Computed properties of Hf2Ag2ZnF14 (C2/m)

Hf2Ag2ZnF14 was modelled from Zr2Ag2ZnF14 (C2/m) by replacing Zr by Hf.

Method
The geometry is from HSE06 (VASP, 520 eV cutoff) under symmetry constraints. Values from r2SCAN (VASP) and the machine-learned potential SevenNet-l3i5 follow a separate relaxation.

Computing times, on virtual CPUs of a shared Intel Xeon server
Method | k-points | One run
HSE06 (VASP) | 3×3×2 | 17 min on 16 CPUs
r2SCAN (VASP) | 4×4×3 | 3.3 min on 6 CPUs
mBJ (VASP) | 4×4×3 | 8.6 min on 2 CPUs
mBEEF (VASP) | 4×4×3 | 12 min on 2 CPUs
B1WC (VASP) | 3×3×2 | 7.5 min on 16 CPUs
SevenNet-l3i5 | n/a | under 1 s on 1 CPU
One run is the wall time to compute the 19-atom cell from scratch, at fixed geometry with those k-points, plus any analysis of its bands, orbitals and charges, which differs between methods. Semilocal runs correct the energies, forces and stresses of HSE06 (VASP) for a coarse k-mesh, and a single run's time leaves them out.

The HSE06 k-mesh is coarse, which can put its gap about 0.05 eV off.

Structure
data_Hf2Ag2ZnF14
_symmetry_space_group_name_H-M 'C2/m'
_symmetry_Int_Tables_number 12
_cell_length_a 9.043
_cell_length_b 6.644
_cell_length_c 9.133
_cell_angle_alpha 90
_cell_angle_beta 90.3
_cell_angle_gamma 90
loop_
_atom_site_label
_atom_site_fract_x
_atom_site_fract_y
_atom_site_fract_z
F1 0 0.5 0
F2 0 0 0.5
F3 0.8025 0 0.1136
F4 0.4008 0 0.2878
F5 0.0812 0.2061 0.1424
F6 0.1779 0.3207 0.377
Zn1 0 0 0
Hf1 0.6046 0 0.2045
Ag1 0.1903 0 0.3906

Hf has 7 F at 1.98 to 2.09 Å; Zn has 6 F at 2.02 to 2.07 Å; Ag has 4 F at 1.99 to 2.14 Å.

Stability
At 0 K, SevenNet-l3i5 finds no imaginary vibration in a supercell of 76 atoms.

Properties
Property | HSE06 | r2SCAN | SevenNet-l3i5
Band gap (eV) | 0.93 | 0.37 | n/a
Formation energy (eV/atom) | −2.852 | −3.010 | −2.787
Volume per atom (Å³) | 14.44 | 14.15 | 14.95
Bulk modulus (GPa) | n/a | n/a | 72
Harmonic-mean electron mass (m_e) | n/a | 1.676 | n/a

In HSE06 the gap is indirect.